Relaxed structures: LuYNi2In

Biaxial strain was applied to LuYNi2In in the (100) plane. Positive strain is tensile. Indices refer to the conventional cell of the ordered crystal (Amm2). The atoms and the rest of the lattice relaxed, so that the only stress is the imposed one.

LuYNi2In (Amm2), +1% biaxial strain in the (100) plane, relaxed in PBEsol (VASP):
{"group": "Amm2", "cell": {"a": 3.547, "b": 3.861, "c": 14.114}, "sites": [["In", "2a", 0, 0, 0.0023], ["Lu", "2b", 0.5, 0, 0.6404], ["Ni", "2a", 0, 0, 0.1967], ["Ni", "2a", 0, 0, 0.7983], ["Y", "2b", 0.5, 0, 0.3623]]}

LuYNi2In (Amm2), +2% biaxial strain in the (100) plane, relaxed in PBEsol (VASP):
{"group": "Amm2", "cell": {"a": 3.512, "b": 3.899, "c": 14.254}, "sites": [["In", "2a", 0, 0, 0.0026], ["Lu", "2b", 0.5, 0, 0.6409], ["Ni", "2a", 0, 0, 0.197], ["Ni", "2a", 0, 0, 0.7977], ["Y", "2b", 0.5, 0, 0.3618]]}

LuYNi2In (Amm2), +3% biaxial strain in the (100) plane, relaxed in PBEsol (VASP):
{"group": "Amm2", "cell": {"a": 3.477, "b": 3.937, "c": 14.394}, "sites": [["In", "2a", 0, 0, 0.0029], ["Lu", "2b", 0.5, 0, 0.6414], ["Ni", "2a", 0, 0, 0.1972], ["Ni", "2a", 0, 0, 0.7971], ["Y", "2b", 0.5, 0, 0.3614]]}

LuYNi2In (Amm2), +3% biaxial strain in the (100) plane, other dimensions held, relaxed in PBEsol (VASP):
{"group": "Amm2", "cell": {"a": 3.582, "b": 3.937, "c": 14.394}, "sites": [["In", "2a", 0, 0, 0.0029], ["Lu", "2b", 0.5, 0, 0.6424], ["Ni", "2a", 0, 0, 0.1975], ["Ni", "2a", 0, 0, 0.7967], ["Y", "2b", 0.5, 0, 0.3606]]}
